Relaxed structures: InC4O2F2

In InC4O2F2, every O atom was replaced by S or Se. Each began in the structure of InC4O2F2, and the atoms and the lattice relaxed within its symmetry.

InC4O2F2 (P-1), unstable to distortion according to a learned potential, relaxed in rev-vdW-DF2 (VASP):
{"group": "P-1", "cell": {"a": 3.465, "b": 6.963, "c": 10.232, "alpha": 107.17, "beta": 93.71, "gamma": 94.22}, "sites": [["C", "2i", 0.376, 0.8838, 0.5793], ["C", "2i", 0.3971, 0.7962, 0.4392], ["C", "2i", 0.4572, 0.1819, 0.7975], ["C", "2i", 0.4792, 0.0895, 0.645], ["F", "2i", 0.2348, 0.7622, 0.6507], ["F", "2i", 0.2796, 0.5972, 0.3863], ["In", "2i", 0.2393, 0.2865, 0.0902], ["O", "2i", 0.3305, 0.3539, 0.8389], ["O", "2i", 0.4374, 0.9199, 0.1237]]}
